Relaxed structures: CsLiHgSe2

In CsLiHgSe2, one Li atom in 5 was replaced by Mg, Co or Zn. All runs used one cell of 25 atoms, in which the atoms and the lattice relaxed.

CsLiHgSe2 (I-4m2), relaxed in r2SCAN (our DFT code):
{"group": "I-4m2", "cell": {"a": 4.412, "c": 14.805}, "sites": [["Cs", "2a", 0, 0, 0], ["Hg", "2d", 0, 0.5, 0.75], ["Li", "2c", 0, 0.5, 0.25], ["Se", "4e", 0, 0, 0.3546]]}

CsLiHgSe2 (I-4m2), relaxed in SOGGA (VASP):
{"group": "I-4m2", "cell": {"a": 4.334, "c": 14.424}, "sites": [["Cs", "2a", 0, 0, 0], ["Hg", "2d", 0, 0.5, 0.75], ["Li", "2c", 0, 0.5, 0.25], ["Se", "4e", 0, 0, 0.3581]]}

CsLiHgSe2 (I-4m2), relaxed in r2SCAN+rVV10 (our DFT code):
{"group": "I-4m2", "cell": {"a": 4.374, "c": 14.588}, "sites": [["Cs", "2a", 0, 0, 0], ["Hg", "2d", 0, 0.5, 0.75], ["Li", "2c", 0, 0.5, 0.25], ["Se", "4e", 0, 0, 0.3566]]}

Mg substituting for Li in CsLiHgSe2 (I-4m2), 1 in 5, relaxed in r2SCAN (our DFT code):
{"group": "I-4", "cell": {"a": 10.019, "c": 14.849}, "sites": [["Cs", "2a", 0, 0, 0], ["Cs", "8g", 0.1035, 0.7022, 0.4986], ["Hg", "2c", 0, 0.5, 0.25], ["Hg", "8g", 0.1043, 0.1867, 0.7507], ["Li", "8g", 0.104, 0.2017, 0.2543], ["Mg", "2d", 0, 0.5, 0.75], ["Se", "4e", 0, 0, 0.3581], ["Se", "8g", 0.0947, 0.6985, 0.1438], ["Se", "8g", 0.0963, 0.6932, 0.8501]]}

Mg substituting for Li in CsLiHgSe2 (I-4m2), 1 in 5, relaxed in PBEsol (our DFT code):
{"group": "I-4", "cell": {"a": 9.874, "c": 14.559}, "sites": [["Cs", "2a", 0, 0, 0], ["Cs", "8g", 0.103, 0.702, 0.4985], ["Hg", "2c", 0, 0.5, 0.25], ["Hg", "8g", 0.1041, 0.1875, 0.7505], ["Li", "8g", 0.1034, 0.2016, 0.2543], ["Mg", "2d", 0, 0.5, 0.75], ["Se", "4e", 0, 0, 0.361], ["Se", "8g", 0.0948, 0.6987, 0.1412], ["Se", "8g", 0.0969, 0.6945, 0.8535]]}

Mg substituting for Li in CsLiHgSe2 (I-4m2), 1 in 5, relaxed in SOGGA (VASP):
{"group": "I-4", "cell": {"a": 9.83, "c": 14.477}, "sites": [["Cs", "2a", 0, 0, 0], ["Cs", "8g", 0.103, 0.7022, 0.4988], ["Hg", "2c", 0, 0.5, 0.25], ["Hg", "8g", 0.1041, 0.1878, 0.7503], ["Li", "8g", 0.1032, 0.2015, 0.2542], ["Mg", "2d", 0, 0.5, 0.75], ["Se", "4e", 0, 0, 0.3619], ["Se", "8g", 0.0948, 0.6986, 0.1406], ["Se", "8g", 0.0969, 0.695, 0.8543]]}

Mg substituting for Li in CsLiHgSe2 (I-4m2), 1 in 5, relaxed in r2SCAN+rVV10 (our DFT code):
{"group": "I-4", "cell": {"a": 9.927, "c": 14.621}, "sites": [["Cs", "2a", 0, 0, 0], ["Cs", "8g", 0.1037, 0.7022, 0.4988], ["Hg", "2c", 0, 0.5, 0.25], ["Hg", "8g", 0.1045, 0.1866, 0.7508], ["Li", "8g", 0.1039, 0.2016, 0.2542], ["Mg", "2d", 0, 0.5, 0.75], ["Se", "4e", 0, 0, 0.3603], ["Se", "8g", 0.0948, 0.6982, 0.1416], ["Se", "8g", 0.0967, 0.6938, 0.8524]]}

Co substituting for Li in CsLiHgSe2 (I-4m2), 1 in 5, spin-polarized, relaxed in r2SCAN (our DFT code):
{"group": "I-4", "cell": {"a": 10.002, "c": 14.761}, "sites": [["Co", "2d", 0, 0.5, 0.75], ["Cs", "2a", 0, 0, 0], ["Cs", "8g", 0.1027, 0.701, 0.5012], ["Hg", "2c", 0, 0.5, 0.25], ["Hg", "8g", 0.1036, 0.185, 0.7514], ["Li", "8g", 0.1059, 0.2019, 0.2555], ["Se", "4e", 0, 0, 0.3597], ["Se", "8g", 0.0924, 0.6999, 0.1427], ["Se", "8g", 0.0935, 0.6846, 0.8459]]}

Co substituting for Li in CsLiHgSe2 (I-4m2), 1 in 5, spin-polarized, relaxed in PBEsol (our DFT code) (doubtful):
{"group": "I-4", "cell": {"a": 9.705, "c": 14.552}, "sites": [["Co", "2d", 0, 0.5, 0.75], ["Cs", "2a", 0, 0, 0], ["Cs", "8g", 0.1023, 0.7025, 0.4988], ["Hg", "2c", 0, 0.5, 0.25], ["Hg", "8g", 0.1006, 0.1985, 0.7507], ["Li", "8g", 0.1028, 0.1997, 0.2508], ["Se", "4e", 0, 0, 0.357], ["Se", "8g", 0.0927, 0.6838, 0.8566], ["Se", "8g", 0.0976, 0.7018, 0.1419]]}

Co substituting for Li in CsLiHgSe2 (I-4m2), 1 in 5, spin-polarized, relaxed in SOGGA (VASP) (doubtful):
{"group": "I-4", "cell": {"a": 9.643, "c": 14.506}, "sites": [["Co", "2d", 0, 0.5, 0.75], ["Cs", "2a", 0, 0, 0], ["Cs", "8g", 0.1024, 0.7032, 0.4983], ["Hg", "2c", 0, 0.5, 0.25], ["Hg", "8g", 0.1002, 0.2011, 0.7503], ["Li", "8g", 0.1025, 0.1993, 0.2497], ["Se", "4e", 0, 0, 0.3566], ["Se", "8g", 0.0923, 0.6837, 0.8588], ["Se", "8g", 0.0984, 0.7019, 0.1418]]}

Co substituting for Li in CsLiHgSe2 (I-4m2), 1 in 5, spin-polarized, relaxed in r2SCAN+rVV10 (our DFT code) (doubtful: the run may have ended in a false, metastable or unconverged electronic or spin state):
{"group": "I-4", "cell": {"a": 9.821, "c": 14.589}, "sites": [["Co", "2d", 0, 0.5, 0.75], ["Cs", "2a", 0, 0, 0], ["Cs", "8g", 0.1027, 0.7016, 0.4997], ["Hg", "2c", 0, 0.5, 0.25], ["Hg", "8g", 0.1019, 0.1925, 0.7511], ["Li", "8g", 0.1038, 0.2007, 0.2524], ["Se", "4e", 0, 0, 0.3586], ["Se", "8g", 0.0946, 0.6871, 0.8533], ["Se", "8g", 0.0961, 0.7008, 0.1417]]}

Co substituting for Li in CsLiHgSe2 (I-4m2), 1 in 5, spin-polarized, relaxed in HSE06 (our DFT code):
{"group": "I-4", "cell": {"a": 10.037, "c": 14.882}, "sites": [["Co", "2d", 0, 0.5, 0.75], ["Cs", "2a", 0, 0, 0], ["Cs", "8g", 0.1029, 0.7012, 0.5005], ["Hg", "2c", 0, 0.5, 0.25], ["Hg", "8g", 0.1027, 0.1853, 0.7515], ["Li", "8g", 0.1056, 0.2028, 0.2559], ["Se", "4e", 0, 0, 0.3572], ["Se", "8g", 0.0929, 0.7012, 0.1452], ["Se", "8g", 0.0948, 0.6855, 0.8448]]}

Zn substituting for Li in CsLiHgSe2 (I-4m2), 1 in 5, relaxed in r2SCAN (our DFT code):
{"group": "I-4", "cell": {"a": 10.012, "c": 14.778}, "sites": [["Cs", "2a", 0, 0, 0], ["Cs", "8g", 0.1029, 0.7005, 0.5014], ["Hg", "2c", 0, 0.5, 0.25], ["Hg", "8g", 0.1049, 0.1837, 0.7506], ["Li", "8g", 0.1064, 0.2015, 0.2559], ["Se", "4e", 0, 0, 0.3603], ["Se", "8g", 0.0921, 0.6988, 0.1429], ["Se", "8g", 0.0935, 0.6874, 0.8468], ["Zn", "2d", 0, 0.5, 0.75]]}

Zn substituting for Li in CsLiHgSe2 (I-4m2), 1 in 5, relaxed in PBEsol (our DFT code):
{"group": "I-4", "cell": {"a": 9.871, "c": 14.495}, "sites": [["Cs", "2a", 0, 0, 0], ["Cs", "8g", 0.1032, 0.7011, 0.5013], ["Hg", "2c", 0, 0.5, 0.25], ["Hg", "8g", 0.1046, 0.1841, 0.7504], ["Li", "8g", 0.1061, 0.2016, 0.2557], ["Se", "4e", 0, 0, 0.3632], ["Se", "8g", 0.092, 0.6991, 0.1403], ["Se", "8g", 0.0938, 0.6877, 0.8495], ["Zn", "2d", 0, 0.5, 0.75]]}

Zn substituting for Li in CsLiHgSe2 (I-4m2), 1 in 5, relaxed in SOGGA (VASP):
{"group": "I-4", "cell": {"a": 9.826, "c": 14.411}, "sites": [["Cs", "2a", 0, 0, 0], ["Cs", "8g", 0.1034, 0.7011, 0.5013], ["Hg", "2c", 0, 0.5, 0.25], ["Hg", "8g", 0.1046, 0.1845, 0.7503], ["Li", "8g", 0.1058, 0.2014, 0.2555], ["Se", "4e", 0, 0, 0.3639], ["Se", "8g", 0.0921, 0.699, 0.1396], ["Se", "8g", 0.0939, 0.6879, 0.8505], ["Zn", "2d", 0, 0.5, 0.75]]}

Zn substituting for Li in CsLiHgSe2 (I-4m2), 1 in 5, relaxed in r2SCAN+rVV10 (our DFT code):
{"group": "I-4", "cell": {"a": 9.92, "c": 14.544}, "sites": [["Cs", "2a", 0, 0, 0], ["Cs", "8g", 0.104, 0.7012, 0.5012], ["Hg", "2c", 0, 0.5, 0.25], ["Hg", "8g", 0.1049, 0.1838, 0.7508], ["Li", "8g", 0.1063, 0.2014, 0.2556], ["Se", "4e", 0, 0, 0.3623], ["Se", "8g", 0.0924, 0.6985, 0.1406], ["Se", "8g", 0.094, 0.6879, 0.8492], ["Zn", "2d", 0, 0.5, 0.75]]}
